Computed properties of BaLuLiS2Te (Cmcm)

BaLuLiS2Te was modelled from BaLaCuS2Te (Cmcm) by replacing La by Lu, then replacing Cu by Li.

The geometry is from r2SCAN (VASP, 520 eV cutoff) under symmetry constraints. Single-point runs followed with the hybrid HSE06 (VASP). Values from PBEsol (VASP) follow a separate relaxation.

Computing times, on virtual CPUs of a shared AMD EPYC server
Method | k-points | One run
r2SCAN (VASP) | 7×7×3 | 18 min on 16 CPUs
PBEsol (VASP) | 7×7×3 | 4.1 min on 12 CPUs
HSE06 (VASP) | 4×4×2 | 42 min on 16 CPUs
One run is the wall time to compute the 12-atom cell from scratch, at fixed geometry with those k-points, plus any analysis of its bands, orbitals and charges, which differs between methods.

A machine-learned potential finds that this structure, once disturbed, distorts and gains at least 20 meV per atom. Spin-orbit coupling is left out of the properties listed below, though the crystal holds Te. The formation energy's elemental references include the S8 molecule.

The crystal is orthorhombic (Cmcm). Its primitive cell in fractional coordinates:
a, b, c = 7.512, 7.512, 10.985 Å; α, β, γ = 90°, 90°, 148.24°
S 0.6127 0.3873 0.5726
S 0.3873 0.6127 0.4274
S 0.3873 0.6127 0.0726
S 0.6127 0.3873 0.9274
Li 0.4802 0.5198 0.25
Li 0.5198 0.4802 0.75
Te 0.0921 0.9079 0.25
Te 0.9079 0.0921 0.75
Ba 0.781 0.219 0.25
Ba 0.219 0.781 0.75
Lu 0 0 0
Lu 0 0 0.5

Lu has 4 S at 2.74 and 2 Te at 3.05 Å.

Property | r2SCAN | HSE06 | PBEsol
Band gap (eV) | 1.45 | 1.88 | 0.88
Formation energy (eV/atom) | −1.971 | n/a | −1.714
Volume per atom (Å³) | 27.19 | n/a | 26.17
Harmonic-mean electron mass (m_e) | 0.490 | n/a | 0.457
Harmonic-mean hole mass (m_e) | 0.47 | n/a | 0.41

In r2SCAN the gap is indirect; the valence edge is mainly Te p; the conduction edge is mainly Lu d and Ba d.

At 0 K, the machine-learned potential PET-MAD-S 1.6+D3(BJ) finds it unstable against strain.